Relaxed structures from a DFT study of La on Dy's site in Dy2O3 (Ia-3)

They can include metastable forms and reference structures, such as a clean host or a free molecule. Learned potentials proposed many of the starting structures, and made any amorphous part.

A periodic cell (Dy63LaO96), relaxed in r2SCAN:
160
Lattice="-10.5989 -10.5989 0 -10.5989 0 -10.5989 0 -10.5989 -10.5989" pbc="T T T"
O -12.163 -12.012 -20.058
O -14.861 -14.412 -19.82
O -17.27 -16.944 -19.703
Dy -13.597 -15.908 -18.546
Dy -12.944 -10.585 -18.513
Dy -15.9 -13.252 -18.204
Dy -10.613 -7.936 -18.192
O -17.272 -14.86 -17.4
O -14.537 -11.648 -17.38
O -9.233 -9.557 -17.41
O -16.944 -19.703 -17.269
O -14.86 -17.401 -17.271
O -11.647 -12.096 -17.245
O -19.704 -17.27 -16.943
O -14.402 -14.529 -16.941
O -12.095 -9.223 -16.916
Dy -13.252 -18.204 -15.899
Dy -15.9 -15.9 -15.9
Dy -18.546 -13.597 -15.908
Dy -13.25 -12.909 -15.888
Dy -10.599 -10.6 -15.895
Dy -7.954 -8.294 -15.903
O -14.412 -19.82 -14.861
O -17.4 -17.271 -14.859
O -12.091 -14.523 -14.852
O -9.099 -11.972 -14.854
O -14.403 -9.224 -14.852
O -11.648 -17.381 -14.537
O -16.94 -14.402 -14.529
O -14.853 -12.091 -14.523
O -9.553 -9.101 -14.528
O -11.643 -6.79 -14.522
O -14.529 -16.941 -14.402
O -19.82 -14.861 -14.412
O -9.224 -14.853 -14.402
O -11.969 -11.643 -14.393
O -6.676 -9.554 -14.407
Dy -15.908 -18.546 -13.596
Dy -10.596 -13.247 -13.588
Dy -18.204 -15.899 -13.252
Dy -3.005 -10.585 -13.261
Dy -12.91 -15.888 -13.249
Dy -13.588 -10.596 -13.247
Dy -8.291 -10.599 -13.249
Dy -12.904 -5.295 -13.244
Dy -10.585 -18.513 -12.944
Dy -15.888 -13.25 -12.909
Dy -5.295 -13.244 -12.904
Dy -10.6 -7.948 -12.907
O -12.012 -20.058 -12.163
O -9.223 -16.916 -12.095
O -14.523 -14.853 -12.09
O -17.245 -11.647 -12.096
O -6.67 -11.644 -12.097
O -11.971 -9.551 -12.093
O -9.226 -6.344 -12.099
O -11.643 -14.393 -11.968
O -20.058 -12.163 -12.012
O -9.551 -12.093 -11.97
O -14.854 -9.099 -11.972
O -4.281 -9.103 -11.975
O -6.344 -6.795 -11.973
O -11.64 -3.788 -11.965
O -12.096 -17.245 -11.647
O -17.381 -14.537 -11.648
O -6.79 -14.522 -11.642
O -14.394 -11.969 -11.643
O -3.788 -11.965 -11.64
O -9.104 -9.227 -11.647
O -12.097 -6.67 -11.644
Dy -7.936 -18.192 -10.613
Dy -10.6 -15.895 -10.598
Dy -13.247 -13.588 -10.595
Dy -18.513 -12.944 -10.585
Dy -7.948 -12.907 -10.599
Dy -15.895 -10.599 -10.6
Dy -10.599 -10.598 -10.598
Dy -5.303 -10.599 -10.597
Dy -13.249 -8.29 -10.598
Dy -2.685 -8.254 -10.613
Dy -7.95 -7.61 -10.602
Dy -10.597 -5.303 -10.599
Dy -5.299 -5.299 -10.598
Dy -13.261 -3.005 -10.584
O -9.1 -14.528 -9.553
O -12.093 -11.971 -9.551
O -17.41 -9.233 -9.557
O -6.804 -9.229 -9.555
O -14.407 -6.676 -9.555
O -9.102 -3.953 -9.551
O -3.817 -6.661 -9.549
O -9.557 -17.41 -9.233
O -14.853 -14.403 -9.224
O -16.916 -12.095 -9.223
O -6.344 -12.099 -9.226
O -11.647 -9.104 -9.227
O -1.14 -9.034 -9.186
O -9.555 -6.804 -9.229
O -11.972 -14.854 -9.099
O -9.227 -11.647 -9.104
O -14.528 -9.554 -9.1
O -3.953 -9.551 -9.102
O -6.674 -6.345 -9.107
O -11.975 -4.281 -9.103
O -9.186 -1.14 -9.034
Dy -10.598 -13.249 -8.29
Dy -15.903 -7.954 -8.294
Dy -5.31 -7.948 -8.288
Dy -10.613 -2.685 -8.254
Dy -8.294 -15.903 -7.954
Dy -7.61 -10.602 -7.95
Dy -18.192 -10.613 -7.936
Dy -12.907 -10.599 -7.948
Dy -8.288 -5.31 -7.948
Dy -2.994 -5.298 -7.945
Dy -10.602 -7.95 -7.609
Dy -5.29 -2.651 -7.601
O -14.522 -11.643 -6.79
O -9.229 -9.555 -6.804
O -11.973 -6.344 -6.795
O -1.377 -6.336 -6.785
O -6.668 -4.257 -6.796
O -9.555 -14.407 -6.675
O -11.644 -12.097 -6.67
O -6.345 -9.107 -6.674
O -4.257 -6.796 -6.668
O -9.55 -3.817 -6.661
O -6.795 -11.973 -6.345
O -12.099 -9.226 -6.344
O -9.107 -6.675 -6.345
O -3.797 -3.926 -6.338
O -6.785 -1.377 -6.336
Dy -13.244 -12.904 -5.295
Dy -10.599 -10.598 -5.303
Dy -5.3 -10.599 -5.299
Dy -7.948 -8.288 -5.309
Dy -2.652 -7.601 -5.289
Dy -10.599 -5.299 -5.299
Dy -5.298 -5.298 -5.298
Dy 0 -5.299 -5.299
Dy -7.946 -2.993 -5.298
Dy -5.299 0.001 -5.299
O -9.103 -11.975 -4.281
O -6.796 -6.668 -4.257
O -1.494 -3.928 -4.254
O -9.551 -9.102 -3.953
O -6.338 -3.797 -3.926
O -4.254 -1.494 -3.928
O -11.965 -11.64 -3.788
O -6.661 -9.549 -3.817
O -3.926 -6.338 -3.797
Dy -10.585 -13.261 -3.005
Dy -5.298 -7.945 -2.993
Dy -8.254 -10.613 -2.685
Dy -7.601 -5.29 -2.651
O -3.928 -4.254 -1.494
O -6.336 -6.785 -1.377
O -9.034 -9.186 -1.14
Dy -5.299 -5.299 0.001
La 0 0 0

A periodic cell (Dy63LaO96, charge -1, atomic moments summing to 0.5 μB), relaxed in r2SCAN:
160
Lattice="-10.5989 -10.5989 0 -10.5989 0 -10.5989 0 -10.5989 -10.5989" pbc="T T T"
O -12.184 -12.027 -19.982
O -14.85 -14.394 -19.837
O -17.27 -16.942 -19.709
Dy -13.596 -15.887 -18.563
Dy -12.95 -10.58 -18.509
Dy -15.896 -13.255 -18.216
Dy -10.613 -7.948 -18.21
O -17.273 -14.855 -17.398
O -14.541 -11.649 -17.376
O -9.233 -9.556 -17.407
O -16.942 -19.709 -17.27
O -14.856 -17.398 -17.272
O -11.639 -12.099 -17.224
O -19.709 -17.27 -16.942
O -14.403 -14.527 -16.941
O -12.089 -9.219 -16.913
Dy -13.255 -18.215 -15.896
Dy -15.905 -15.904 -15.904
Dy -10.605 -15.897 -15.903
Dy -18.564 -13.595 -15.887
Dy -13.249 -12.908 -15.892
Dy -15.903 -10.605 -15.897
Dy -10.6 -10.599 -15.895
Dy -7.947 -8.29 -15.907
Dy -10.599 -5.286 -15.883
O -17.398 -17.272 -14.855
O -12.096 -14.521 -14.851
O -9.098 -11.972 -14.853
O -14.402 -9.226 -14.857
O -14.395 -19.837 -14.849
O -11.65 -17.376 -14.541
O -16.941 -14.402 -14.526
O -14.851 -12.095 -14.521
O -9.547 -9.1 -14.53
O -11.642 -6.798 -14.527
O -14.527 -16.941 -14.403
O -9.227 -14.858 -14.402
O -19.837 -14.85 -14.395
O -11.971 -11.641 -14.387
O -6.674 -9.557 -14.405
Dy -15.887 -18.563 -13.595
Dy -10.596 -13.248 -13.593
Dy -18.216 -15.896 -13.255
Dy -12.908 -15.892 -13.248
Dy -2.953 -10.663 -13.198
Dy -13.593 -10.596 -13.248
Dy -8.294 -10.601 -13.249
Dy -12.899 -5.308 -13.246
Dy -10.581 -18.509 -12.949
Dy -15.892 -13.248 -12.908
Dy -5.308 -13.246 -12.898
Dy -10.598 -7.955 -12.909
O -12.027 -19.982 -12.184
O -9.219 -16.913 -12.089
O -14.521 -14.851 -12.096
O -17.225 -11.638 -12.099
O -6.701 -11.647 -12.094
O -11.971 -9.562 -12.096
O -9.221 -6.363 -12.101
O -11.641 -14.387 -11.971
O -19.982 -12.183 -12.027
O -9.562 -12.097 -11.97
O -14.853 -9.098 -11.972
O -4.279 -9.117 -11.966
O -6.337 -6.8 -11.977
O -11.609 -3.896 -11.982
O -12.099 -17.225 -11.639
O -17.377 -14.541 -11.649
O -6.799 -14.526 -11.642
O -14.388 -11.971 -11.641
O -3.896 -11.982 -11.609
O -9.104 -9.232 -11.645
O -12.094 -6.7 -11.647
Dy -13.198 -2.953 -10.663
Dy -7.948 -18.21 -10.614
Dy -15.898 -15.903 -10.605
Dy -10.6 -15.895 -10.599
Dy -5.286 -15.882 -10.598
Dy -13.248 -13.593 -10.595
Dy -18.51 -12.949 -10.58
Dy -7.956 -12.909 -10.597
Dy -15.896 -10.599 -10.6
Dy -10.601 -10.6 -10.6
Dy -5.32 -10.595 -10.594
Dy -13.249 -8.294 -10.601
Dy -2.683 -8.247 -10.615
Dy -7.946 -7.609 -10.605
Dy -10.594 -5.32 -10.595
O -12.097 -11.97 -9.562
O -17.407 -9.232 -9.556
O -14.405 -6.673 -9.557
O -9.101 -14.53 -9.547
O -6.821 -9.222 -9.541
O -3.818 -6.658 -9.546
O -9.096 -3.962 -9.549
O -9.556 -17.407 -9.232
O -14.858 -14.402 -9.226
O -16.914 -12.089 -9.219
O -6.363 -12.101 -9.22
O -11.645 -9.103 -9.232
O -1.156 -9.046 -9.194
O -9.541 -6.821 -9.222
O -11.973 -14.853 -9.098
O -9.232 -11.645 -9.104
O -14.53 -9.547 -9.1
O -3.962 -9.549 -9.095
O -6.672 -6.341 -9.107
O -11.966 -4.279 -9.117
O -9.194 -1.155 -9.046
Dy -10.601 -13.249 -8.294
Dy -15.907 -7.947 -8.29
Dy -5.312 -7.949 -8.288
Dy -10.615 -2.683 -8.247
Dy -12.909 -10.597 -7.955
Dy -8.29 -15.907 -7.947
Dy -18.21 -10.613 -7.948
Dy -7.61 -10.605 -7.946
Dy -8.288 -5.311 -7.95
Dy -2.994 -5.299 -7.946
Dy -10.605 -7.946 -7.609
Dy -5.296 -2.651 -7.6
O -14.527 -11.642 -6.798
O -9.223 -9.541 -6.821
O -11.977 -6.337 -6.8
O -1.375 -6.339 -6.79
O -6.672 -4.259 -6.796
O -9.558 -14.405 -6.673
O -11.647 -12.094 -6.7
O -6.342 -9.107 -6.672
O -4.26 -6.795 -6.671
O -9.546 -3.817 -6.658
O -12.101 -9.22 -6.362
O -6.8 -11.977 -6.337
O -9.108 -6.672 -6.341
O -3.805 -3.931 -6.348
O -6.79 -1.375 -6.339
Dy -13.246 -12.898 -5.308
Dy -15.883 -10.598 -5.286
Dy -10.595 -10.595 -5.32
Dy -7.95 -8.288 -5.311
Dy -2.651 -7.599 -5.295
Dy -5.297 -5.295 -5.295
Dy -7.947 -2.993 -5.299
O -9.117 -11.966 -4.279
O -6.796 -6.671 -4.259
O -1.51 -3.921 -4.254
O -9.549 -9.095 -3.962
O -11.982 -11.609 -3.895
O -6.349 -3.804 -3.93
O -4.254 -1.51 -3.921
O -6.658 -9.546 -3.817
O -3.931 -6.348 -3.805
Dy -10.663 -13.198 -2.953
Dy -5.299 -7.946 -2.993
Dy -8.247 -10.615 -2.683
Dy -7.6 -5.295 -2.651
O -3.921 -4.254 -1.51
O -6.339 -6.79 -1.375
O -9.046 -9.194 -1.155
La -0.08 -0.079 -0.079

A periodic cell (Dy31LaO48), relaxed in HSE06:
80
Lattice="0 0 -10.5989 0 10.5989 0 10.5989 0 0" pbc="T T T"
Dy 7.939 7.602 -10.585
Dy 2.677 8.256 -10.589
O 3.777 1.362 -9.559
O 6.783 3.933 -9.554
O 1.499 6.648 -9.552
O 9.048 9.202 -9.48
O 9.476 1.549 -9.205
O 1.04 3.779 -9.239
O 6.336 6.788 -9.224
O 4.275 9.097 -9.227
O 6.648 1.049 -9.101
O 3.924 4.252 -9.11
O 9.223 6.322 -9.1
O 1.395 9.477 -9.052
Dy 5.285 2.646 -8.292
Dy 10.584 7.921 -8.26
Dy 2.309 5.286 -7.956
Dy 8.256 0.013 -7.924
Dy 7.6 5.293 -7.947
Dy 2.995 10.582 -7.942
Dy 10.582 2.658 -7.605
Dy 5.304 7.944 -7.605
O 1.361 1.041 -6.822
O 9.22 4.261 -6.791
O 3.929 6.336 -6.806
O 6.664 9.552 -6.787
O 4.252 1.491 -6.675
O 6.335 3.795 -6.671
O 1.046 6.784 -6.668
O 9.549 9.098 -6.651
O 9.095 1.374 -6.325
O 1.49 3.925 -6.349
O 6.802 6.668 -6.339
O 3.809 9.221 -6.34
Dy 5.298 -0.001 -5.302
Dy 10.597 0 -5.302
Dy 2.644 2.309 -5.315
Dy 7.944 2.997 -5.295
Dy 5.298 5.299 -5.302
Dy 10.598 5.299 -5.302
Dy 2.653 7.602 -5.308
Dy 7.952 8.289 -5.289
O 6.787 1.377 -4.264
O 3.795 3.93 -4.265
O 9.106 6.673 -4.255
O 1.501 9.224 -4.279
O 1.048 1.5 -3.952
O 9.551 3.814 -3.936
O 4.261 6.803 -3.933
O 6.345 9.107 -3.928
O 3.932 1.047 -3.817
O 6.667 4.262 -3.798
O 1.376 6.337 -3.813
O 9.235 9.556 -3.781
Dy 5.293 2.654 -2.999
Dy 0.015 7.939 -2.999
Dy 7.601 0.016 -2.662
Dy 2.996 5.305 -2.656
Dy 2.341 10.586 -2.68
Dy 8.287 5.312 -2.648
Dy 0.012 2.677 -2.344
Dy 5.311 7.952 -2.312
O 9.201 1.121 -1.552
O 1.373 4.276 -1.505
O 6.672 6.346 -1.494
O 3.949 9.549 -1.502
O 6.321 1.502 -1.377
O 4.26 3.81 -1.38
O 9.556 6.819 -1.365
O 1.12 9.05 -1.399
O 1.548 1.396 -1.124
O 9.098 3.95 -1.052
O 3.814 6.665 -1.049
O 6.818 9.237 -1.045
Dy 5.298 0 -0.003
La 10.597 0.001 -0.003
Dy 7.92 2.341 -0.017
Dy 2.658 2.996 -0.019
Dy -0.001 5.299 -0.003
Dy 5.298 5.299 -0.003

A periodic cell (Dy31LaO48, charge -1, net moment 1 μB), relaxed in HSE06:
80
Lattice="0 0 -10.5989 0 10.5989 0 10.5989 0 0" pbc="T T T"
Dy 2.68 8.252 -10.588
O 6.786 3.937 -9.557
O 1.511 6.635 -9.551
O 3.769 1.369 -9.546
O 9.022 9.179 -9.412
O 9.462 1.54 -9.218
O 1.061 3.766 -9.235
O 6.346 6.808 -9.246
O 4.263 9.1 -9.219
O 6.638 1.053 -9.096
O 3.932 4.259 -9.117
O 9.235 6.319 -9.121
O 1.389 9.459 -9.064
Dy 5.285 2.65 -8.293
Dy 10.585 7.917 -8.263
Dy 2.314 5.282 -7.954
Dy 7.606 5.313 -7.972
Dy 2.983 10.58 -7.951
Dy 8.254 0.017 -7.927
Dy 10.583 2.653 -7.624
Dy 5.306 7.943 -7.617
O 1.372 1.058 -6.838
O 9.223 4.268 -6.806
O 3.929 6.336 -6.806
O 6.657 9.552 -6.791
O 4.262 1.488 -6.675
O 6.338 3.798 -6.678
O 1.05 6.783 -6.668
O 9.561 9.095 -6.666
O 6.798 6.666 -6.355
O 9.104 1.385 -6.345
O 1.491 3.929 -6.345
O 3.801 9.22 -6.336
Dy 0.006 0.004 -5.33
Dy 2.653 2.311 -5.322
Dy 7.946 2.987 -5.301
Dy 5.303 5.3 -5.304
Dy 10.596 5.314 -5.294
Dy 2.635 7.603 -5.291
Dy 7.952 8.298 -5.309
Dy 5.313 10.593 -5.29
O 6.811 1.358 -4.261
O 3.801 3.926 -4.269
O 9.085 6.68 -4.263
O 1.487 9.232 -4.285
O 1.056 1.508 -3.97
O 9.555 3.813 -3.95
O 4.252 6.795 -3.938
O 6.344 9.082 -3.924
O 9.216 9.602 -3.901
O 3.94 1.048 -3.822
O 6.669 4.249 -3.809
O 1.361 6.343 -3.797
Dy 5.316 2.632 -3.001
Dy 10.529 8.006 -2.962
Dy 2.99 5.303 -2.661
Dy 8.301 5.295 -2.655
Dy 2.344 10.582 -2.688
Dy 7.645 10.526 -2.598
Dy 0.02 2.677 -2.353
Dy 5.298 7.949 -2.306
O 9.182 1.192 -1.586
O 1.388 4.26 -1.504
O 6.683 6.341 -1.522
O 3.942 9.558 -1.51
O 6.322 1.484 -1.372
O 4.271 3.798 -1.384
O 9.605 6.703 -1.391
O 1.195 9.018 -1.425
O 1.544 1.386 -1.145
O 3.816 6.654 -1.053
O 9.098 3.939 -1.047
O 6.706 9.213 -1.002
Dy 8.009 7.642 -0.078
La 10.518 10.515 -0.089
Dy 5.277 0.003 -0.002
Dy 7.92 2.341 -0.023
Dy 2.656 2.98 -0.024
Dy 0.007 5.275 -0.002
Dy 5.317 5.31 -0.011

A periodic cell (Dy31LaO48, charge -2), relaxed in HSE06:
80
Lattice="0 0 -10.5989 0 10.5989 0 10.5989 0 0" pbc="T T T"
Dy 5.256 0.014 -10.593
Dy 0.007 5.258 -10.587
Dy 5.329 5.324 -10.594
Dy 2.68 8.248 -10.579
O 3.756 1.378 -9.523
O 6.788 3.939 -9.546
O 1.515 6.627 -9.544
O 9.017 9.18 -9.376
O 9.444 1.551 -9.208
O 1.077 3.757 -9.223
O 6.322 6.807 -9.226
O 4.25 9.109 -9.205
O 6.626 1.056 -9.085
O 3.935 4.261 -9.105
O 9.238 6.321 -9.127
O 1.392 9.445 -9.05
Dy 5.287 2.656 -8.281
Dy 10.58 7.914 -8.261
Dy 7.603 5.334 -7.977
Dy 8.247 0.022 -7.92
Dy 2.319 5.287 -7.945
Dy 2.978 10.578 -7.938
Dy 10.577 2.662 -7.622
Dy 5.299 7.946 -7.61
O 1.377 1.078 -6.844
O 9.225 4.283 -6.807
O 3.926 6.337 -6.79
O 6.65 9.556 -6.781
O 4.26 1.496 -6.665
O 6.336 3.812 -6.674
O 1.054 6.788 -6.662
O 9.561 9.092 -6.666
O 9.108 1.396 -6.35
O 1.495 3.935 -6.341
O 6.796 6.675 -6.347
O 3.793 9.226 -6.318
Dy 0.013 0.008 -5.343
Dy 5.323 0.007 -5.271
Dy 2.655 2.32 -5.314
Dy 7.945 2.991 -5.301
Dy 0.006 5.33 -5.277
Dy 5.31 5.311 -5.29
Dy 2.623 7.604 -5.267
Dy 7.944 8.315 -5.293
O 6.806 1.374 -4.277
O 3.811 3.927 -4.264
O 9.091 6.698 -4.269
O 1.473 9.239 -4.28
O 1.056 1.516 -3.974
O 9.555 3.82 -3.95
O 9.196 9.664 -3.966
O 4.253 6.797 -3.926
O 6.331 9.092 -3.904
O 3.938 1.055 -3.813
O 6.674 4.254 -3.804
O 1.374 6.323 -3.794
Dy 5.333 2.624 -2.997
Dy 10.445 8.078 -2.909
Dy 2.99 5.3 -2.655
Dy 8.314 5.308 -2.656
Dy 2.339 10.581 -2.687
Dy 7.691 10.446 -2.523
Dy 0.021 2.681 -2.353
Dy 5.306 7.945 -2.286
O 9.179 1.225 -1.583
O 1.396 4.251 -1.492
O 6.697 6.332 -1.509
O 3.934 9.562 -1.509
O 6.32 1.474 -1.362
O 4.283 3.794 -1.375
O 9.664 6.634 -1.404
O 1.225 9.018 -1.421
O 1.55 1.393 -1.156
O 9.091 3.935 -1.039
O 3.819 6.651 -1.045
O 6.633 9.197 -0.936
Dy 8.077 7.692 -0.155
La 10.495 10.496 -0.105
Dy 7.913 2.34 -0.02
Dy 2.662 2.979 -0.023

A periodic cell (Dy31LaO48, charge +1, net moment 1 μB), relaxed in HSE06:
80
Lattice="0 0 -10.5989 0 10.5989 0 10.5989 0 0" pbc="T T T"
La 0.026 0.008 -10.587
Dy 5.3 0.04 -10.552
Dy 10.585 5.299 -10.597
Dy 7.925 7.611 -10.583
Dy 2.72 8.173 -10.464
O 3.762 1.366 -9.554
O 6.791 3.922 -9.545
O 1.487 6.631 -9.529
O 9.048 9.208 -9.502
O 9.49 1.532 -9.219
O 1.032 3.782 -9.241
O 6.327 6.788 -9.224
O 4.296 9.105 -9.213
O 6.637 1.04 -9.107
O 3.925 4.256 -9.11
O 9.205 6.332 -9.107
O 1.402 9.449 -9.036
Dy 5.281 2.66 -8.284
Dy 10.566 7.911 -8.247
Dy 8.258 0.008 -7.926
Dy 2.308 5.273 -7.94
Dy 7.598 5.295 -7.943
Dy 2.992 10.59 -7.923
Dy 10.577 2.663 -7.608
Dy 5.318 7.943 -7.585
O 1.355 1.045 -6.826
O 9.219 4.265 -6.796
O 3.927 6.342 -6.808
O 6.671 9.557 -6.781
O 4.252 1.497 -6.673
O 6.329 3.796 -6.669
O 1.046 6.785 -6.667
O 9.537 9.103 -6.656
O 1.487 3.924 -6.351
O 9.081 1.38 -6.342
O 6.809 6.671 -6.328
O 3.814 9.227 -6.333
Dy 5.311 0.005 -5.306
Dy 10.574 0.012 -5.318
Dy 2.649 2.331 -5.335
Dy 7.941 3.002 -5.298
Dy -0.001 5.297 -5.308
Dy 5.296 5.298 -5.306
Dy 2.654 7.606 -5.313
Dy 7.948 8.295 -5.281
O 3.796 3.93 -4.264
O 1.486 9.245 -4.292
O 6.797 1.378 -4.25
O 9.13 6.692 -4.25
O 1.032 1.533 -3.977
O 9.544 3.824 -3.939
O 4.256 6.794 -3.936
O 6.335 9.101 -3.919
O 3.942 1.055 -3.812
O 6.674 4.278 -3.795
O 1.381 6.34 -3.821
O 9.239 9.561 -3.766
Dy 5.303 2.67 -2.999
Dy 0.026 7.929 -3.029
Dy 2.307 0.079 -2.771
Dy 7.584 0.008 -2.652
Dy 2.99 5.3 -2.657
Dy 8.298 5.322 -2.661
Dy 10.592 2.695 -2.343
Dy 5.319 7.893 -2.328
O 9.202 1.109 -1.544
O 1.361 4.285 -1.505
O 6.684 6.345 -1.504
O 3.836 9.525 -1.527
O 6.31 1.498 -1.367
O 4.255 3.807 -1.381
O 9.584 6.875 -1.356
O 1.342 9.012 -1.414
O 1.54 1.41 -1.148
O 9.085 3.96 -1.056
O 3.834 6.658 -1.041
O 6.722 9.232 -1.043
Dy 7.925 2.339 -0.021
Dy 2.65 3.008 -0.018
Dy 5.315 5.277 -0.002

A periodic cell (Dy31LaO48, charge +2), relaxed in HSE06:
80
Lattice="0 0 -10.5989 0 10.5989 0 10.5989 0 0" pbc="T T T"
Dy 2.719 3.055 -10.589
Dy 0.002 5.255 -10.578
Dy 5.363 5.296 -10.596
Dy 7.977 7.662 -10.58
Dy 7.846 2.378 -10.525
Dy 2.884 8.133 -10.392
La 0.244 0.253 -10.227
O 1.508 6.593 -9.557
O 3.758 1.358 -9.54
O 6.806 3.919 -9.52
O 9.155 9.285 -9.512
O 9.403 1.641 -9.161
O 1.045 3.738 -9.219
O 6.37 6.805 -9.218
O 4.373 9.088 -9.19
O 6.601 1.031 -9.106
O 3.966 4.28 -9.076
O 9.223 6.325 -9.111
O 1.519 9.369 -9.073
Dy 10.591 7.889 -8.273
Dy 5.277 2.65 -8.248
Dy 8.236 0 -7.918
Dy 2.318 5.27 -7.915
Dy 7.616 5.3 -7.921
Dy 3.058 10.577 -7.887
Dy 5.327 7.904 -7.554
Dy 10.576 2.702 -7.539
O 1.353 1.01 -6.897
O 9.224 4.289 -6.75
O 3.919 6.328 -6.773
O 6.659 9.542 -6.779
O 4.266 1.477 -6.652
O 6.348 3.778 -6.653
O 1.053 6.788 -6.651
O 9.55 9.085 -6.704
O 9.096 1.364 -6.327
O 1.496 3.926 -6.315
O 6.793 6.63 -6.332
O 3.813 9.207 -6.301
Dy 2.671 2.321 -5.327
Dy 7.954 2.985 -5.28
Dy 0.016 5.312 -5.269
Dy 5.301 5.278 -5.285
Dy 2.645 7.599 -5.262
Dy 7.931 8.271 -5.342
Dy 5.308 10.585 -5.283
Dy 10.587 10.58 -5.337
O 6.806 1.349 -4.244
O 3.808 3.902 -4.244
O 9.097 6.679 -4.226
O 1.473 9.206 -4.174
O 1.068 1.521 -4.008
O 9.136 9.531 -3.958
O 9.578 3.806 -3.922
O 4.259 6.778 -3.912
O 6.317 9.076 -3.914
O 3.94 1.035 -3.782
O 6.691 4.252 -3.779
O 1.357 6.367 -3.754
Dy 10.468 7.966 -3.054
Dy 5.331 2.649 -2.989
Dy 2.315 0.079 -2.718
Dy 3.01 5.294 -2.655
Dy 7.58 10.508 -2.712
Dy 8.306 5.275 -2.632
Dy 0.12 2.707 -2.375
Dy 5.283 7.918 -2.293
O 9.633 0.604 -1.763
O 10.552 10.032 -1.799
O 1.396 4.28 -1.497
O 6.717 6.362 -1.488
O 6.456 1.467 -1.394
O 4.327 3.797 -1.364
O 3.7 9.458 -1.419
O 9.617 6.819 -1.345
O 1.643 1.469 -1.115
O 9.137 3.783 -1.085
O 3.854 6.612 -1.021
O 6.731 9.227 -1.049
Dy 5.271 0.031 -0.017

A periodic cell (Dy31LaO48, charge +2), relaxed in DD-RSH-CAM:
80
Lattice="0 0 -10.5989 0 10.5989 0 10.5989 0 0" pbc="T T T"
Dy 2.72 3.05 -10.591
Dy 0.003 5.255 -10.582
Dy 5.362 5.293 -10.596
Dy 7.975 7.657 -10.58
Dy 7.851 2.38 -10.521
Dy 2.884 8.132 -10.386
La 0.232 0.242 -10.242
O 1.506 6.597 -9.553
O 3.765 1.359 -9.537
O 6.801 3.919 -9.519
O 9.153 9.277 -9.507
O 9.406 1.635 -9.162
O 1.05 3.744 -9.219
O 6.368 6.802 -9.217
O 4.371 9.092 -9.185
O 6.605 1.037 -9.107
O 3.963 4.278 -9.081
O 9.225 6.325 -9.114
O 1.518 9.371 -9.074
Dy 10.592 7.889 -8.27
Dy 5.276 2.652 -8.247
Dy 8.235 0 -7.917
Dy 2.319 5.269 -7.913
Dy 7.618 5.299 -7.922
Dy 3.057 10.575 -7.888
Dy 5.328 7.906 -7.554
Dy 10.575 2.705 -7.543
O 1.355 1.016 -6.893
O 3.919 6.332 -6.77
O 6.659 9.542 -6.776
O 4.264 1.474 -6.653
O 6.35 3.782 -6.654
O 9.225 4.289 -6.747
O 1.055 6.783 -6.65
O 9.549 9.089 -6.704
O 9.101 1.367 -6.331
O 1.492 3.925 -6.317
O 6.791 6.631 -6.335
O 3.815 9.208 -6.3
Dy 2.672 2.324 -5.328
Dy 7.955 2.984 -5.28
Dy 0.015 5.311 -5.268
Dy 5.302 5.279 -5.284
Dy 2.644 7.601 -5.262
Dy 7.931 8.269 -5.345
Dy 5.308 10.585 -5.282
Dy 10.589 10.582 -5.335
O 6.803 1.35 -4.242
O 3.811 3.902 -4.241
O 9.097 6.678 -4.225
O 1.471 9.208 -4.166
O 1.073 1.52 -4.006
O 9.135 9.528 -3.964
O 9.577 3.806 -3.919
O 4.256 6.776 -3.911
O 6.321 9.077 -3.914
O 3.938 1.038 -3.784
O 6.692 4.249 -3.782
O 1.355 6.371 -3.754
Dy 10.465 7.968 -3.056
Dy 5.331 2.649 -2.987
Dy 2.317 0.082 -2.716
Dy 3.008 5.294 -2.654
Dy 7.583 10.508 -2.713
Dy 8.304 5.274 -2.632
Dy 0.119 2.701 -2.375
Dy 5.282 7.92 -2.295
O 9.639 0.592 -1.776
O 10.531 10.049 -1.811
O 1.398 4.273 -1.497
O 6.716 6.362 -1.486
O 6.463 1.466 -1.392
O 4.324 3.8 -1.365
O 3.705 9.459 -1.415
O 9.614 6.817 -1.347
O 1.637 1.466 -1.114
O 9.14 3.785 -1.085
O 6.732 9.226 -1.052
O 3.856 6.614 -1.02
Dy 5.275 0.029 -0.016
